Relaxed structures: Ni12AlP3

Hydrostatic pressure was applied to Ni12AlP3. The atoms and the lattice relaxed at each pressure.

Ni12AlP3 (P4/mmm), at 3 GPa, relaxed in r2SCAN:
{"group": "P4/mmm", "cell": {"a": 3.457, "c": 13.828}, "sites": [["Al", "1c", 0.5, 0.5, 0], ["Ni", "1a", 0, 0, 0], ["Ni", "1b", 0, 0, 0.5], ["Ni", "2g", 0, 0, 0.2555], ["Ni", "4i", 0, 0.5, 0.1315], ["Ni", "4i", 0, 0.5, 0.3774], ["P", "1d", 0.5, 0.5, 0.5], ["P", "2h", 0.5, 0.5, 0.2471]]}

Ni12AlP3 (P4/mmm), at 3 GPa, relaxed in PBEsol:
{"group": "P4/mmm", "cell": {"a": 3.45, "c": 13.796}, "sites": [["Al", "1c", 0.5, 0.5, 0], ["Ni", "1a", 0, 0, 0], ["Ni", "1b", 0, 0, 0.5], ["Ni", "2g", 0, 0, 0.2555], ["Ni", "4i", 0, 0.5, 0.1316], ["Ni", "4i", 0, 0.5, 0.3773], ["P", "1d", 0.5, 0.5, 0.5], ["P", "2h", 0.5, 0.5, 0.2472]]}

Ni12AlP3 (P4/mmm), at 3 GPa, relaxed in r2SCAN+rVV10:
{"group": "P4/mmm", "cell": {"a": 3.448, "c": 13.788}, "sites": [["Al", "1c", 0.5, 0.5, 0], ["Ni", "1a", 0, 0, 0], ["Ni", "1b", 0, 0, 0.5], ["Ni", "2g", 0, 0, 0.2554], ["Ni", "4i", 0, 0.5, 0.1314], ["Ni", "4i", 0, 0.5, 0.3773], ["P", "1d", 0.5, 0.5, 0.5], ["P", "2h", 0.5, 0.5, 0.2474]]}

Ni12AlP3 (P4/mmm), at 3 GPa, relaxed in HSE06:
{"group": "P4/mmm", "cell": {"a": 3.451, "c": 13.784}, "sites": [["Al", "1c", 0.5, 0.5, 0], ["Ni", "1a", 0, 0, 0], ["Ni", "1b", 0, 0, 0.5], ["Ni", "2g", 0, 0, 0.2562], ["Ni", "4i", 0, 0.5, 0.1323], ["Ni", "4i", 0, 0.5, 0.3777], ["P", "1d", 0.5, 0.5, 0.5], ["P", "2h", 0.5, 0.5, 0.2467]]}

Ni12AlP3 (P4/mmm), at 3 GPa, relaxed in HISS:
{"group": "P4/mmm", "cell": {"a": 3.432, "c": 13.701}, "sites": [["Al", "1c", 0.5, 0.5, 0], ["Ni", "1a", 0, 0, 0], ["Ni", "1b", 0, 0, 0.5], ["Ni", "2g", 0, 0, 0.2564], ["Ni", "4i", 0, 0.5, 0.1328], ["Ni", "4i", 0, 0.5, 0.3777], ["P", "1d", 0.5, 0.5, 0.5], ["P", "2h", 0.5, 0.5, 0.2471]]}

Ni12AlP3 (P4/mmm), at 6 GPa, relaxed in r2SCAN:
{"group": "P4/mmm", "cell": {"a": 3.443, "c": 13.77}, "sites": [["Al", "1c", 0.5, 0.5, 0], ["Ni", "1a", 0, 0, 0], ["Ni", "1b", 0, 0, 0.5], ["Ni", "2g", 0, 0, 0.2553], ["Ni", "4i", 0, 0.5, 0.1314], ["Ni", "4i", 0, 0.5, 0.3773], ["P", "1d", 0.5, 0.5, 0.5], ["P", "2h", 0.5, 0.5, 0.2473]]}

Ni12AlP3 (P4/mmm), at 6 GPa, relaxed in PBEsol:
{"group": "P4/mmm", "cell": {"a": 3.437, "c": 13.738}, "sites": [["Al", "1c", 0.5, 0.5, 0], ["Ni", "1a", 0, 0, 0], ["Ni", "1b", 0, 0, 0.5], ["Ni", "2g", 0, 0, 0.2554], ["Ni", "4i", 0, 0.5, 0.1314], ["Ni", "4i", 0, 0.5, 0.3772], ["P", "1d", 0.5, 0.5, 0.5], ["P", "2h", 0.5, 0.5, 0.2474]]}

Ni12AlP3 (P4/mmm), at 6 GPa, relaxed in r2SCAN+rVV10:
{"group": "P4/mmm", "cell": {"a": 3.434, "c": 13.732}, "sites": [["Al", "1c", 0.5, 0.5, 0], ["Ni", "1a", 0, 0, 0], ["Ni", "1b", 0, 0, 0.5], ["Ni", "2g", 0, 0, 0.2553], ["Ni", "4i", 0, 0.5, 0.1313], ["Ni", "4i", 0, 0.5, 0.3772], ["P", "1d", 0.5, 0.5, 0.5], ["P", "2h", 0.5, 0.5, 0.2476]]}

Ni12AlP3 (P4/mmm), at 6 GPa, relaxed in HSE06:
{"group": "P4/mmm", "cell": {"a": 3.437, "c": 13.726}, "sites": [["Al", "1c", 0.5, 0.5, 0], ["Ni", "1a", 0, 0, 0], ["Ni", "1b", 0, 0, 0.5], ["Ni", "2g", 0, 0, 0.2561], ["Ni", "4i", 0, 0.5, 0.1321], ["Ni", "4i", 0, 0.5, 0.3776], ["P", "1d", 0.5, 0.5, 0.5], ["P", "2h", 0.5, 0.5, 0.2469]]}

Ni12AlP3 (P4/mmm), at 6 GPa, relaxed in HISS:
{"group": "P4/mmm", "cell": {"a": 3.419, "c": 13.648}, "sites": [["Al", "1c", 0.5, 0.5, 0], ["Ni", "1a", 0, 0, 0], ["Ni", "1b", 0, 0, 0.5], ["Ni", "2g", 0, 0, 0.2562], ["Ni", "4i", 0, 0.5, 0.1326], ["Ni", "4i", 0, 0.5, 0.3776], ["P", "1d", 0.5, 0.5, 0.5], ["P", "2h", 0.5, 0.5, 0.2472]]}

Ni12AlP3 (P4/mmm), at 12 GPa, relaxed in r2SCAN:
{"group": "P4/mmm", "cell": {"a": 3.417, "c": 13.665}, "sites": [["Al", "1c", 0.5, 0.5, 0], ["Ni", "1a", 0, 0, 0], ["Ni", "1b", 0, 0, 0.5], ["Ni", "2g", 0, 0, 0.2551], ["Ni", "4i", 0, 0.5, 0.1311], ["Ni", "4i", 0, 0.5, 0.3771], ["P", "1d", 0.5, 0.5, 0.5], ["P", "2h", 0.5, 0.5, 0.2476]]}

Ni12AlP3 (P4/mmm), at 12 GPa, relaxed in PBEsol:
{"group": "P4/mmm", "cell": {"a": 3.411, "c": 13.635}, "sites": [["Al", "1c", 0.5, 0.5, 0], ["Ni", "1a", 0, 0, 0], ["Ni", "1b", 0, 0, 0.5], ["Ni", "2g", 0, 0, 0.2551], ["Ni", "4i", 0, 0.5, 0.1312], ["Ni", "4i", 0, 0.5, 0.377], ["P", "1d", 0.5, 0.5, 0.5], ["P", "2h", 0.5, 0.5, 0.2477]]}

Ni12AlP3 (P4/mmm), at 12 GPa, relaxed in r2SCAN+rVV10:
{"group": "P4/mmm", "cell": {"a": 3.409, "c": 13.631}, "sites": [["Al", "1c", 0.5, 0.5, 0], ["Ni", "1a", 0, 0, 0], ["Ni", "1b", 0, 0, 0.5], ["Ni", "2g", 0, 0, 0.255], ["Ni", "4i", 0, 0.5, 0.1311], ["Ni", "4i", 0, 0.5, 0.377], ["P", "1d", 0.5, 0.5, 0.5], ["P", "2h", 0.5, 0.5, 0.2478]]}

Ni12AlP3 (P4/mmm), at 12 GPa, relaxed in HSE06:
{"group": "P4/mmm", "cell": {"a": 3.412, "c": 13.622}, "sites": [["Al", "1c", 0.5, 0.5, 0], ["Ni", "1a", 0, 0, 0], ["Ni", "1b", 0, 0, 0.5], ["Ni", "2g", 0, 0, 0.2558], ["Ni", "4i", 0, 0.5, 0.1318], ["Ni", "4i", 0, 0.5, 0.3773], ["P", "1d", 0.5, 0.5, 0.5], ["P", "2h", 0.5, 0.5, 0.2471]]}

Ni12AlP3 (P4/mmm), at 12 GPa, relaxed in HISS:
{"group": "P4/mmm", "cell": {"a": 3.395, "c": 13.55}, "sites": [["Al", "1c", 0.5, 0.5, 0], ["Ni", "1a", 0, 0, 0], ["Ni", "1b", 0, 0, 0.5], ["Ni", "2g", 0, 0, 0.2559], ["Ni", "4i", 0, 0.5, 0.1323], ["Ni", "4i", 0, 0.5, 0.3774], ["P", "1d", 0.5, 0.5, 0.5], ["P", "2h", 0.5, 0.5, 0.2474]]}
